Relaxed structures: Sn3GeO8

In Sn3GeO8, one Sn atom in 6 (site 1 of 3) was replaced by Ga or In. All runs used one cell of 24 atoms, in which the atoms and the lattice relaxed.

Sn3GeO8 (P2), relaxed in PBEsol (VASP):
{"group": "P2", "cell": {"a": 4.65, "b": 5.653, "c": 5.14, "beta": 91.31}, "sites": [["Ge", "1d", 0.5, 0.3387, 0.5], ["O", "2e", 0.2244, 0.8942, 0.8355], ["O", "2e", 0.2493, 0.1181, 0.3386], ["O", "2e", 0.2729, 0.5942, 0.333], ["O", "2e", 0.2768, 0.3894, 0.8057], ["Sn", "1a", 0, 0.1765, 0], ["Sn", "1b", 0, 0.8338, 0.5], ["Sn", "1c", 0.5, 0.6593, 0]]}

Ga substituting for Sn (site 1 of 3) in Sn3GeO8 (P2), 1 in 6, spin-polarized, relaxed in PBEsol (VASP):
24
Lattice="-4.5602 0 5.106 4.6001 0 5.1434 -4.5801 5.6558 -0.0187" pbc="T T T"
O -3.317 3.453 0.976
O -1.243 2.265 1.75
Sn 0.013 0.899 2.633
Ge -2.28 3.754 2.553
O -3.317 2.265 3.356
O -3.452 4.947 3.407
O -5.793 3.504 4.133
O -1.243 3.453 4.13
O -1.01 0.585 4.36
Sn -2.319 1.958 5.119
Sn 2.359 1.958 5.13
Ga -4.56 4.655 5.106
Sn 0.02 4.685 5.125
O 1.05 0.585 5.889
O -3.532 0.603 5.994
O -3.327 3.504 6.079
O -1.226 2.309 6.826
O -5.668 4.947 6.805
O -1.141 5.003 6.854
Sn 0.027 0.899 7.617
Ge -2.26 3.726 7.678
O -3.295 2.309 8.529
O -3.379 5.003 8.501
O -0.988 0.603 9.362

In substituting for Sn (site 1 of 3) in Sn3GeO8 (P2), 1 in 6, spin-polarized, relaxed in PBEsol (VASP):
24
Lattice="-4.5992 0 5.1306 4.7101 0 5.2314 -4.6547 5.6868 -0.0504" pbc="T T T"
O -3.343 3.501 0.954
O -1.253 2.329 1.709
Sn 0.009 0.942 2.592
Ge -2.3 3.764 2.565
O -3.45 5.023 3.319
O -3.347 2.329 3.421
O -5.947 3.443 4.062
O -1.257 3.501 4.176
O -1.033 0.629 4.294
In -4.599 4.644 5.131
Sn -2.262 1.954 5.163
Sn 2.373 1.954 5.199
Sn 0.055 4.701 5.181
O -3.558 0.619 5.985
O 1.144 0.629 6.068
O -3.251 3.443 6.199
O -1.17 2.276 6.895
O -5.748 5.023 6.942
O -1.075 4.996 6.935
Ge -2.244 3.71 7.746
Sn 0.102 0.942 7.77
O -3.318 2.276 8.598
O -3.413 4.996 8.557
O -0.93 0.619 9.508
